Relaxed structures: WRuIr2O8

Biaxial strain was applied to WRuIr2O8 in the (100) plane. Positive strain is tensile. Indices refer to the conventional cell of the ordered crystal (Cmmm). The atoms and the rest of the lattice relaxed, so that the only stress is the imposed one.

WRuIr2O8 (Cmmm), relaxed in r2SCAN (VASP):
{"group": "Cmmm", "cell": {"a": 6.443, "b": 6.578, "c": 6.185}, "sites": [["Ir", "4l", 0, 0.5, 0.2475], ["O", "4g", 0.1992, 0.5, 0], ["O", "4h", 0.1987, 0.5, 0.5], ["O", "8n", 0, 0.1954, 0.2669], ["Ru", "2a", 0, 0, 0], ["W", "2d", 0, 0, 0.5]]}

WRuIr2O8 (Cmmm), -1% biaxial strain in the (100) plane, relaxed in PBE (VASP):
{"group": "Cmmm", "cell": {"a": 6.538, "b": 6.575, "c": 6.127}, "sites": [["Ir", "4l", 0, 0.5, 0.2473], ["O", "4g", 0.2004, 0.5, 0], ["O", "4h", 0.1997, 0.5, 0.5], ["O", "8n", 0, 0.1976, 0.2644], ["Ru", "2a", 0, 0, 0], ["W", "2d", 0, 0, 0.5]]}

WRuIr2O8 (Cmmm), -1% biaxial strain in the (100) plane, relaxed in r2SCAN (VASP):
{"group": "Cmmm", "cell": {"a": 6.479, "b": 6.514, "c": 6.123}, "sites": [["Ir", "4l", 0, 0.5, 0.2474], ["O", "4g", 0.2002, 0.5, 0], ["O", "4h", 0.1999, 0.5, 0.5], ["O", "8n", 0, 0.1962, 0.266], ["Ru", "2a", 0, 0, 0], ["W", "2d", 0, 0, 0.5]]}

WRuIr2O8 (Cmmm), -2% biaxial strain in the (100) plane, relaxed in PBE (VASP):
{"group": "Cmmm", "cell": {"a": 6.508, "b": 6.575, "c": 6.066}, "sites": [["Ir", "4l", 0, 0.5, 0.2473], ["O", "4i", 0, 0.2986, 0], ["O", "4j", 0, 0.299, 0.5], ["O", "8o", 0.1982, 0, 0.2635], ["Ru", "2a", 0, 0, 0], ["W", "2d", 0, 0, 0.5]]}

WRuIr2O8 (Cmmm), -2% biaxial strain in the (100) plane, relaxed in r2SCAN (VASP):
{"group": "Cmmm", "cell": {"a": 6.448, "b": 6.516, "c": 6.061}, "sites": [["Ir", "4l", 0, 0.5, 0.2473], ["O", "4i", 0, 0.2988, 0], ["O", "4j", 0, 0.299, 0.5], ["O", "8o", 0.1968, 0, 0.2651], ["Ru", "2a", 0, 0, 0], ["W", "2d", 0, 0, 0.5]]}

WRuIr2O8 (Cmmm), -3% biaxial strain in the (100) plane, relaxed in PBE (VASP):
{"group": "Cmmm", "cell": {"a": 6.442, "b": 6.614, "c": 6.004}, "sites": [["Ir", "4l", 0, 0.5, 0.2472], ["O", "4i", 0, 0.2976, 0], ["O", "4j", 0, 0.2977, 0.5], ["O", "8o", 0.1987, 0, 0.2626], ["Ru", "2a", 0, 0, 0], ["W", "2d", 0, 0, 0.5]]}

WRuIr2O8 (Cmmm), -3% biaxial strain in the (100) plane, relaxed in r2SCAN (VASP):
{"group": "Cmmm", "cell": {"a": 6.382, "b": 6.555, "c": 5.999}, "sites": [["Ir", "4l", 0, 0.5, 0.2472], ["O", "4i", 0, 0.2977, 0], ["O", "4j", 0, 0.2978, 0.5], ["O", "8o", 0.1973, 0, 0.2641], ["Ru", "2a", 0, 0, 0], ["W", "2d", 0, 0, 0.5]]}

WRuIr2O8 (Cmmm), -3% biaxial strain in the (100) plane, other dimensions held, relaxed in PBE (VASP):
{"group": "Cmmm", "cell": {"a": 6.442, "b": 6.502, "c": 6.004}, "sites": [["Ir", "4l", 0, 0.5, 0.247], ["O", "4i", 0, 0.2978, 0], ["O", "4j", 0, 0.2991, 0.5], ["O", "8o", 0.1986, 0, 0.2624], ["Ru", "2a", 0, 0, 0], ["W", "2d", 0, 0, 0.5]]}

WRuIr2O8 (Cmmm), -3% biaxial strain in the (100) plane, other dimensions held, relaxed in r2SCAN (VASP):
{"group": "Cmmm", "cell": {"a": 6.382, "b": 6.443, "c": 5.999}, "sites": [["Ir", "4l", 0, 0.5, 0.247], ["O", "4i", 0, 0.2982, 0], ["O", "4j", 0, 0.2992, 0.5], ["O", "8o", 0.1973, 0, 0.264], ["Ru", "2a", 0, 0, 0], ["W", "2d", 0, 0, 0.5]]}
